Relaxed structures: BaHgPb

Films of BaHgPb with (001) faces were cut to different thicknesses. Each has the bulk's composition, and bare surfaces. Indices refer to the conventional cell of the ordered crystal (C2/m). The in-plane lattice was held at the bulk's, and all atoms relaxed.

BaHgPb (C2/m), relaxed in PBEsol (Quantum ESPRESSO):
{"group": "C2/m", "cell": {"a": 12.003, "b": 5.248, "c": 8.421, "beta": 133.73}, "sites": [["Ba", "4i", 0.045, 0.5, 0.3011], ["Hg", "4i", 0.1604, 0, 0.7068], ["Pb", "4i", 0.1633, 0, 0.0896]]}

The (001) surface of BaHgPb (C2/m), 6.1 Å film, relaxed in PBEsol (Quantum ESPRESSO):
6
Lattice="6.5502 -0.0009 0 -2.1019 4.809 0 0 0 16.6659" pbc="T T F"
Ba 1.216 0.531 6.463
Hg 2.224 3.836 6.655
Pb 4.415 1.929 7.668
Pb 0.366 3.024 8.998
Hg 2.556 1.117 10.011
Ba 3.565 4.422 10.203

The (001) surface of BaHgPb (C2/m), 12.2 Å film, relaxed in PBEsol (Quantum ESPRESSO):
12
Lattice="6.5502 -0.0009 0 -2.1019 4.809 0 0 0 22.7514" pbc="T T F"
Ba 1.259 0.55 6.515
Hg 2.258 3.851 6.532
Pb 4.358 1.905 7.687
Pb 0.328 3.007 8.959
Hg 2.403 1.05 10.052
Ba 3.483 4.386 10.147
Ba 0.413 3.044 12.605
Hg 3.594 1.571 12.699
Pb 3.568 4.423 13.792
Pb 1.64 0.717 15.065
Ba 4.739 2.071 16.236
Hg 1.638 3.58 16.22

The (001) surface of BaHgPb (C2/m), 18.3 Å film, relaxed in PBEsol (Quantum ESPRESSO):
18
Lattice="6.5502 -0.0009 0 -2.1019 4.809 0 0 0 28.8368" pbc="T T F"
Ba 1.275 0.557 6.527
Hg 2.267 3.855 6.535
Pb 4.382 1.915 7.674
Pb 0.334 3.01 8.979
Hg 2.423 1.059 10.024
Ba 3.501 4.394 10.16
Hg 3.665 1.602 12.619
Ba 0.402 3.039 12.607
Pb 3.462 4.377 13.876
Pb 1.651 0.722 14.961
Ba 4.711 2.059 16.23
Hg 1.448 3.497 16.218
Ba 1.612 0.705 18.677
Hg 2.69 4.04 18.813
Pb 4.779 2.089 19.858
Pb 0.731 3.184 21.163
Hg 2.846 1.244 22.302
Ba 3.838 4.541 22.31
